Relaxed structures: AlN

Hydrostatic pressure was applied to AlN. The atoms and the lattice relaxed at each pressure.

AlN (R3m), relaxed in GAM (VASP):
{"group": "R3m", "cell": {"a": 3.111, "c": 37.852}, "sites": [["Al", "3a", 0, 0, 0.1334], ["Al", "3a", 0, 0, 0.2663], ["Al", "3a", 0, 0, 0.5329], ["Al", "3a", 0, 0, 0.7331], ["Al", "3a", 0, 0, 0], ["N", "3a", 0, 0, 0.0829], ["N", "3a", 0, 0, 0.216], ["N", "3a", 0, 0, 0.4829], ["N", "3a", 0, 0, 0.6829], ["N", "3a", 0, 0, 0.9495]]}

AlN (R3m), at 2.5 GPa, relaxed in r2SCAN (VASP):
{"group": "R3m", "cell": {"a": 3.082, "c": 37.503}, "sites": [["Al", "3a", 0, 0, 0.267], ["Al", "3a", 0, 0, 0.4671], ["Al", "3a", 0, 0, 0.7335], ["Al", "3a", 0, 0, 0.8668], ["Al", "3a", 0, 0, 0.9999], ["N", "3a", 0, 0, 0.0504], ["N", "3a", 0, 0, 0.3171], ["N", "3a", 0, 0, 0.5172], ["N", "3a", 0, 0, 0.7839], ["N", "3a", 0, 0, 0.9172]]}

AlN (R3m), at 2.5 GPa, relaxed in PBEsol (VASP):
{"group": "R3m", "cell": {"a": 3.089, "c": 37.576}, "sites": [["Al", "3a", 0, 0, 0], ["Al", "3a", 0, 0, 0.1333], ["Al", "3a", 0, 0, 0.2665], ["Al", "3a", 0, 0, 0.5329], ["Al", "3a", 0, 0, 0.733], ["N", "3a", 0, 0, 0.0828], ["N", "3a", 0, 0, 0.216], ["N", "3a", 0, 0, 0.4828], ["N", "3a", 0, 0, 0.6829], ["N", "3a", 0, 0, 0.9496]]}

AlN (R3m), at 2.5 GPa, relaxed in GAM (VASP):
{"group": "R3m", "cell": {"a": 3.098, "c": 37.682}, "sites": [["Al", "3a", 0, 0, 0.1334], ["Al", "3a", 0, 0, 0.2663], ["Al", "3a", 0, 0, 0.5329], ["Al", "3a", 0, 0, 0.7331], ["Al", "3a", 0, 0, 0], ["N", "3a", 0, 0, 0.0829], ["N", "3a", 0, 0, 0.2159], ["N", "3a", 0, 0, 0.4829], ["N", "3a", 0, 0, 0.6829], ["N", "3a", 0, 0, 0.9495]]}

AlN (R3m), at 5 GPa, relaxed in r2SCAN (VASP):
{"group": "R3m", "cell": {"a": 3.071, "c": 37.36}, "sites": [["Al", "3a", 0, 0, 0.0001], ["Al", "3a", 0, 0, 0.1332], ["Al", "3a", 0, 0, 0.2665], ["Al", "3a", 0, 0, 0.5329], ["Al", "3a", 0, 0, 0.733], ["N", "3a", 0, 0, 0.0828], ["N", "3a", 0, 0, 0.2161], ["N", "3a", 0, 0, 0.4828], ["N", "3a", 0, 0, 0.6829], ["N", "3a", 0, 0, 0.9496]]}

AlN (R3m), at 5 GPa, relaxed in PBEsol (VASP):
{"group": "R3m", "cell": {"a": 3.078, "c": 37.427}, "sites": [["Al", "3a", 0, 0, 0.267], ["Al", "3a", 0, 0, 0.4671], ["Al", "3a", 0, 0, 0.7335], ["Al", "3a", 0, 0, 0.8667], ["Al", "3a", 0, 0, 0], ["N", "3a", 0, 0, 0.0504], ["N", "3a", 0, 0, 0.3171], ["N", "3a", 0, 0, 0.5172], ["N", "3a", 0, 0, 0.784], ["N", "3a", 0, 0, 0.9172]]}

AlN (R3m), at 5 GPa, relaxed in GAM (VASP):
{"group": "R3m", "cell": {"a": 3.085, "c": 37.518}, "sites": [["Al", "3a", 0, 0, 0.0001], ["Al", "3a", 0, 0, 0.1333], ["Al", "3a", 0, 0, 0.2664], ["Al", "3a", 0, 0, 0.5329], ["Al", "3a", 0, 0, 0.7331], ["N", "3a", 0, 0, 0.0828], ["N", "3a", 0, 0, 0.216], ["N", "3a", 0, 0, 0.4828], ["N", "3a", 0, 0, 0.6829], ["N", "3a", 0, 0, 0.9496]]}

AlN (R3m), at 7.5 GPa, relaxed in r2SCAN (VASP):
{"group": "R3m", "cell": {"a": 3.06, "c": 37.224}, "sites": [["Al", "3a", 0, 0, 0.0001], ["Al", "3a", 0, 0, 0.1332], ["Al", "3a", 0, 0, 0.2665], ["Al", "3a", 0, 0, 0.5329], ["Al", "3a", 0, 0, 0.733], ["N", "3a", 0, 0, 0.0828], ["N", "3a", 0, 0, 0.2161], ["N", "3a", 0, 0, 0.4828], ["N", "3a", 0, 0, 0.6829], ["N", "3a", 0, 0, 0.9496]]}

AlN (R3m), at 7.5 GPa, relaxed in PBEsol (VASP):
{"group": "R3m", "cell": {"a": 3.067, "c": 37.284}, "sites": [["Al", "3a", 0, 0, 0.267], ["Al", "3a", 0, 0, 0.4671], ["Al", "3a", 0, 0, 0.7335], ["Al", "3a", 0, 0, 0.8667], ["Al", "3a", 0, 0, 0.9999], ["N", "3a", 0, 0, 0.0504], ["N", "3a", 0, 0, 0.3171], ["N", "3a", 0, 0, 0.5172], ["N", "3a", 0, 0, 0.784], ["N", "3a", 0, 0, 0.9172]]}

AlN (R3m), at 7.5 GPa, relaxed in GAM (VASP):
{"group": "R3m", "cell": {"a": 3.073, "c": 37.365}, "sites": [["Al", "3a", 0, 0, 0.2669], ["Al", "3a", 0, 0, 0.4671], ["Al", "3a", 0, 0, 0.7336], ["Al", "3a", 0, 0, 0.8667], ["Al", "3a", 0, 0, 0.9999], ["N", "3a", 0, 0, 0.0504], ["N", "3a", 0, 0, 0.3171], ["N", "3a", 0, 0, 0.5172], ["N", "3a", 0, 0, 0.784], ["N", "3a", 0, 0, 0.9172]]}
